Crystal record: TaCo2Ni (R-3m)

TaCo2Ni was modelled from VCo2Ni (R-3m) by replacing V by Ta.

How was it computed?
r2SCAN: meta-GGA DFT (VASP), gave the structure
PBEsol: plane-wave DFT (VASP), relaxed for itself
SevenNet-0: machine-learned potential, relaxed for itself
WC: all-electron DFT with the Wu-Cohen GGA (FLEUR), at the r2SCAN geometry

Computing times, on virtual CPUs of a shared Intel Xeon server
Method | k-points | One run
r2SCAN (VASP) | 8×8×8 | not given
PBEsol (VASP) | 8×8×8 | not given
WC (FLEUR) | 8×8×8 | 19 min on 8 CPUs
SevenNet-0 | n/a | under 1 s on 1 CPU
One run is the wall time to compute the 12-atom cell from scratch, at fixed geometry with those k-points, plus any analysis of its bands, orbitals and charges, which differs between methods.

r2SCAN tends to overstate a metal's moments. The density of states is a broadened average over interpolated bands, and can be 20% or more from the value at the Fermi level itself. The spins were started parallel, and another order may lie lower.

Where are the atoms?
{"space_group": "R-3m (No. 166, hexagonal axes)", "abc_angstrom": [5.139, 5.139, 18.675], "angles": [90, 90, 120], "sites": [["Ta", "3a", 0, 0, 0], ["Ta", "6c", 0, 0, 0.216], ["Co", "18h", 0.1761, 0.3522, 0.1101], ["Ni", "9e", 0, 0.5, 0]]}

What is known of its stability?
At 0 K, SevenNet-0 finds no imaginary vibration in a supercell of 48 atoms.

What does the calculation predict?
Formation energy (eV/atom): r2SCAN gives −0.198, PBEsol gives −0.328, SevenNet-0 gives −0.317
Spin moment per atom (μB): r2SCAN gives 0.24, PBEsol gives 0.04, WC gives 0.00
Volume per atom (Å³): r2SCAN gives 11.87, PBEsol gives 11.64, SevenNet-0 gives 12.12
Bulk modulus (GPa): SevenNet-0 gives 248
Density of states within 0.4 eV of E_F (states/eV per atom): r2SCAN gives 0.51, PBEsol gives 0.84, WC gives 0.85

It has no band gap in r2SCAN, and the states at the Fermi level are mainly Co d and Ni d.